Crystal record: CdNi3Sn4O12 (Im-3)

The starting structure is that of PbCu3Sn4O12 (Im-3), with Cu replaced by Ni, and Pb replaced by Cd.

Method
VASP relaxed the atoms and the lattice in PBE+U, with PBE PAW potentials (O, Ni_pv, Cd, Sn_d), a 520 eV cutoff, Gaussian smearing of 0.05 eV, U = 6.2 eV on Ni d and 4×4×4 k-points along the computed cell's own vectors. r2SCAN was run once at that geometry, with no U, from the same starting spins. The spins are collinear and spin–orbit coupling is left out, so no moment has an orbital part. An atom's moment is the part within a sphere round it, so the atoms' moments needn't add up to the cell's. In a test, such moments on V to Ni lay typically 0.2 to 0.4 μB from measured ordered moments. In a test, a search of spin orders like the one below ended with antiparallel spins for three in four known antiferromagnets, and with parallel ones for seven in eight ferromagnets.

Computing times, on virtual CPUs of a shared Intel Xeon server
Method | k-points | Work | Runs | Total CPU time
PBE+U (VASP) | 4×4×4 | 1 cell of 20 atoms, relaxed | 3 | 1.8 h
r2SCAN (VASP) | 4×4×4 | 1 cell of 20 atoms, fixed geometry | 1 | 22 min
A total includes any relaxation, mostly from another method's geometry, and further runs for band edges, spin states, other properties or references, whose cells and meshes can differ.

A machine-learned potential finds that the relaxed structure, once disturbed, distorts and gains about 10 meV per atom or more. The PBE+U formation energy is against the pure elements, each relaxed by the same method but with no U on Ni. It includes the fitted corrections of Wang et al. (2021) that the Materials Project uses: −0.687 eV for each O and −2.541 eV for each Ni. In a test on known compounds, such values lay typically 0.05 eV per atom from measured enthalpies, and over 0.18 in one case of ten. It doesn't show whether the crystal is stable against other compounds.

Structure
The crystal is cubic (Im-3). Its 20-atom cell in POSCAR format:
CdNi3Sn4O12
1.0
-3.8934 3.8934 3.8934
3.8934 -3.8934 3.8934
3.8934 3.8934 -3.8934
O Ni Cd Sn
12 3 1 4
Direct
0.6911 0.1761 0.8672
0.3089 0.1761 0.485
0.8672 0.6911 0.1761
0.515 0.6911 0.8239
0.1761 0.8672 0.6911
0.1328 0.3089 0.8239
0.6911 0.8239 0.515
0.1761 0.485 0.3089
0.8239 0.515 0.6911
0.3089 0.8239 0.1328
0.485 0.3089 0.1761
0.8239 0.1328 0.3089
0 0.5 0.5
0.5 0.5 0
0.5 0 0.5
0 0 0
0.5 0.5 0.5
0.5 0 0
0 0 0.5
0 0.5 0

Spin moments in μB, in the same order of atoms:
PBE+U: 0.04 0.04 0.04 0.04 0.04 0.04 0.04 0.04 0.04 0.04 0.04 0.04 1.78 1.78 1.78 0.00 0.00 0.00 0.00 0.00
r2SCAN: 0.06 0.06 0.06 0.06 0.06 0.06 0.06 0.06 0.06 0.06 0.06 0.06 1.68 1.68 1.68 0.00 0.00 0.00 0.00 0.00

Results
Net spin moment of the 20-atom cell: PBE+U gives 6.00 μB, r2SCAN gives 6.00 μB
Formation energy: PBE+U gives −1.664 eV/atom
Volume: PBE+U gives 11.80 Å³ per atom

In PBE+U the state given has parallel spins, and a gap at the computed k-points. Its spins started with sizes of 3 μB on Ni. The crystal was first relaxed from a start with parallel spins, and one other pattern of signs was then tried at that geometry. The first state is the one given. The other had antiparallel spins that don't cancel, with a net moment of 2.00 μB for this cell, and lay 1 meV per atom of Ni above it. So small a difference leaves the true order open. The relaxation kept the symmetry of the atoms and their starting spins. Any distortions of under 0.02 Å were then averaged out.